Relaxed structures: RuMoCN

In RuMoCN, every Mo atom was replaced by V, Cr, Ta or W. Each began in the structure of RuMoCN, and the atoms and the lattice relaxed within its symmetry.

RuMoCN (P63mc), unstable to distortion according to a learned potential, relaxed in r2SCAN (VASP):
{"group": "P6_3mc", "cell": {"a": 2.89, "c": 11.461}, "sites": [["C", "2b", "1/3", "2/3", 0.1309], ["Mo", "2a", 0, 0, 0.4957], ["N", "2b", "1/3", "2/3", 0.3898], ["Ru", "2a", 0, 0, 0.2336]]}

RuMoCN (P63mc), unstable to distortion according to a learned potential, relaxed in PBEsol (VASP):
{"group": "P6_3mc", "cell": {"a": 2.867, "c": 11.302}, "sites": [["C", "2b", "1/3", "2/3", 0.1307], ["Mo", "2a", 0, 0, 0.4956], ["N", "2b", "1/3", "2/3", 0.387], ["Ru", "2a", 0, 0, 0.2367]]}

RuMoCN (P63mc), unstable to distortion according to a learned potential, relaxed in LDA (SIESTA):
{"group": "P6_3mc", "cell": {"a": 2.859, "c": 11.196}, "sites": [["C", "2b", "1/3", "2/3", 0.1303], ["Mo", "2a", 0, 0, 0.4957], ["N", "2b", "1/3", "2/3", 0.3856], ["Ru", "2a", 0, 0, 0.2384]]}

RuVCN (P63mc), unstable to distortion according to a learned potential, relaxed in PBEsol (VASP):
{"group": "P6_3mc", "cell": {"a": 2.8, "c": 10.924}, "sites": [["C", "2b", "1/3", "2/3", 0.1251], ["N", "2b", "1/3", "2/3", 0.393], ["Ru", "2a", 0, 0, 0.2397], ["V", "2a", 0, 0, 0.4923]]}

RuCrCN (P63mc), unstable to distortion according to a learned potential, relaxed in PBEsol (VASP):
{"group": "P6_3mc", "cell": {"a": 2.772, "c": 10.718}, "sites": [["C", "2b", "1/3", "2/3", 0.1213], ["Cr", "2a", 0, 0, 0.4928], ["N", "2b", "1/3", "2/3", 0.3944], ["Ru", "2a", 0, 0, 0.2414]]}

RuTaCN (P63mc), unstable to distortion according to a learned potential, relaxed in PBEsol (VASP):
{"group": "P6_3mc", "cell": {"a": 2.944, "c": 11.344}, "sites": [["C", "2b", "1/3", "2/3", 0.1339], ["N", "2b", "1/3", "2/3", 0.3872], ["Ru", "2a", 0, 0, 0.2353], ["Ta", "2a", 0, 0, 0.4936]]}

RuWCN (P63mc), unstable to distortion according to a learned potential, relaxed in PBEsol (VASP):
{"group": "P6_3mc", "cell": {"a": 2.869, "c": 11.507}, "sites": [["C", "2b", "1/3", "2/3", 0.1298], ["N", "2b", "1/3", "2/3", 0.3897], ["Ru", "2a", 0, 0, 0.2334], ["W", "2a", 0, 0, 0.4971]]}

RuWCN (P63mc), unstable to distortion according to a learned potential, relaxed in LDA (SIESTA):
{"group": "P6_3mc", "cell": {"a": 2.857, "c": 11.407}, "sites": [["C", "2b", "1/3", "2/3", 0.1291], ["N", "2b", "1/3", "2/3", 0.3891], ["Ru", "2a", 0, 0, 0.2346], ["W", "2a", 0, 0, 0.4971]]}

RuTaCN (P63mc), held on the lattice of RuMoCN, relaxed in r2SCAN (VASP):
{"group": "P6_3mc", "cell": {"a": 2.89, "c": 11.46}, "sites": [["C", "2b", "1/3", "2/3", 0.1332], ["N", "2b", "1/3", "2/3", 0.3867], ["Ru", "2a", 0, 0, 0.2361], ["Ta", "2a", 0, 0, 0.494]]}

RuTaCN (P63mc), held on the lattice of RuMoCN, relaxed in PBEsol (VASP):
{"group": "P6_3mc", "cell": {"a": 2.867, "c": 11.302}, "sites": [["C", "2b", "1/3", "2/3", 0.1339], ["N", "2b", "1/3", "2/3", 0.3827], ["Ru", "2a", 0, 0, 0.2392], ["Ta", "2a", 0, 0, 0.4942]]}
